Relaxed structures: Bi2Se2Te

Sheets with different numbers of (0001) layers were taken from layered Bi2Se2Te, stacked as in the bulk. Each sheet stands free in vacuum, and its atoms and in-plane lattice relaxed.

Bi2Se2Te (R-3m), relaxed in LDA (GPAW):
{"group": "R-3m", "cell": {"a": 4.191, "c": 28.365}, "sites": [["Bi", "6c", 0, 0, 0.4066], ["Se", "6c", 0, 0, 0.2067], ["Te", "3a", 0, 0, 0]]}

A sheet of Bi2Se2Te (R-3m), 1 layer, relaxed in LDA (GPAW):
5
Lattice="4.1565 0 0 -2.0783 3.5997 0 0 0 20.2581" pbc="T T F"
Se 2.078 1.2 6.53
Bi 0 2.4 8.034
Te 0 0 10.129
Bi 2.078 1.2 12.224
Se 0 2.4 13.728

A sheet of Bi2Se2Te (R-3m), 2 layers, relaxed in LDA (GPAW):
10
Lattice="4.1727 0 0 -2.0864 3.6137 0 0 0 29.8961" pbc="T T F"
Se 2.086 1.205 6.614
Bi 0 2.409 8.105
Te 0 0 10.197
Bi 2.086 1.205 12.281
Se 0 2.409 13.807
Se 0 0 16.089
Bi 2.086 1.205 17.615
Te 0 2.409 19.699
Bi 0 0 21.791
Se 2.086 1.205 23.282

A sheet of Bi2Se2Te (R-3m), 3 layers, relaxed in LDA (GPAW):
15
Lattice="4.1788 0 0 -2.0894 3.619 0 0 0 39.5342" pbc="T T F"
Se 2.089 1.206 6.703
Bi 0 2.413 8.19
Te 0 0 10.28
Bi 2.089 1.206 12.361
Se 0 2.413 13.884
Se 0 0 16.163
Bi 2.089 1.206 17.682
Te 0 2.413 19.767
Bi 0 0 21.853
Se 2.089 1.206 23.371
Se 0 2.413 25.65
Bi 0 0 27.174
Te 2.089 1.206 29.254
Bi 0 2.413 31.344
Se 0 0 32.832
